Relaxed structures: RbMgH2F

In RbMgH2F, one Rb atom in 8 was replaced by Sr or Ba. All runs used one cell of 40 atoms, in which the atoms and the lattice relaxed.

RbMgH2F (P4/mmm), relaxed in r2SCAN:
{"group": "P4/mmm", "cell": {"a": 4.077, "c": 4.098}, "sites": [["F", "1c", 0.5, 0.5, 0], ["H", "2e", 0, 0.5, 0.5], ["Mg", "1d", 0.5, 0.5, 0.5], ["Rb", "1a", 0, 0, 0]]}

RbMgH2F (P4/mmm), relaxed in PBEsol:
{"group": "P4/mmm", "cell": {"a": 4.061, "c": 4.089}, "sites": [["F", "1c", 0.5, 0.5, 0], ["H", "2e", 0, 0.5, 0.5], ["Mg", "1d", 0.5, 0.5, 0.5], ["Rb", "1a", 0, 0, 0]]}

Sr substituting for Rb in RbMgH2F (P4/mmm), 1 in 8, relaxed in r2SCAN:
{"group": "I4/mmm", "cell": {"a": 11.587, "c": 8.179}, "sites": [["F", "8i", 0, 0.2382, 0], ["F", "8j", 0, 0.247, 0.5], ["H", "16k", 0.1262, 0.3738, 0.25], ["H", "16m", 0.1189, 0.1189, 0.2386], ["Mg", "16n", 0, 0.2494, 0.2501], ["Rb", "2b", 0, 0, 0.5], ["Rb", "4c", 0, 0.5, 0], ["Rb", "8h", 0.2485, 0.2485, 0.5], ["Sr", "2a", 0, 0, 0]]}

Sr substituting for Rb in RbMgH2F (P4/mmm), 1 in 8, relaxed in PBEsol:
{"group": "I4/mmm", "cell": {"a": 11.532, "c": 8.167}, "sites": [["F", "8i", 0, 0.2371, 0], ["F", "8j", 0, 0.247, 0.5], ["H", "16k", 0.1262, 0.3738, 0.25], ["H", "16m", 0.1186, 0.1186, 0.2385], ["Mg", "16n", 0, 0.2493, 0.2502], ["Rb", "2b", 0, 0, 0.5], ["Rb", "4c", 0, 0.5, 0], ["Rb", "8h", 0.2487, 0.2487, 0.5], ["Sr", "2a", 0, 0, 0]]}

Ba substituting for Rb in RbMgH2F (P4/mmm), 1 in 8, relaxed in r2SCAN:
{"group": "I4/mmm", "cell": {"a": 11.657, "c": 8.199}, "sites": [["Ba", "2a", 0, 0, 0], ["F", "8i", 0, 0.2456, 0], ["F", "8j", 0, 0.2489, 0.5], ["H", "16k", 0.1256, 0.3744, 0.25], ["H", "16m", 0.1209, 0.1209, 0.2417], ["Mg", "16n", 0, 0.2521, 0.2509], ["Rb", "2b", 0, 0, 0.5], ["Rb", "4c", 0, 0.5, 0], ["Rb", "8h", 0.2484, 0.2484, 0.5]]}

Ba substituting for Rb in RbMgH2F (P4/mmm), 1 in 8, relaxed in PBEsol:
{"group": "I4/mmm", "cell": {"a": 11.592, "c": 8.188}, "sites": [["Ba", "2a", 0, 0, 0], ["F", "8i", 0, 0.2442, 0], ["F", "8j", 0, 0.2485, 0.5], ["H", "16k", 0.1258, 0.3742, 0.25], ["H", "16m", 0.1204, 0.1204, 0.2412], ["Mg", "16n", 0, 0.2515, 0.251], ["Rb", "2b", 0, 0, 0.5], ["Rb", "4c", 0, 0.5, 0], ["Rb", "8h", 0.2486, 0.2486, 0.5]]}
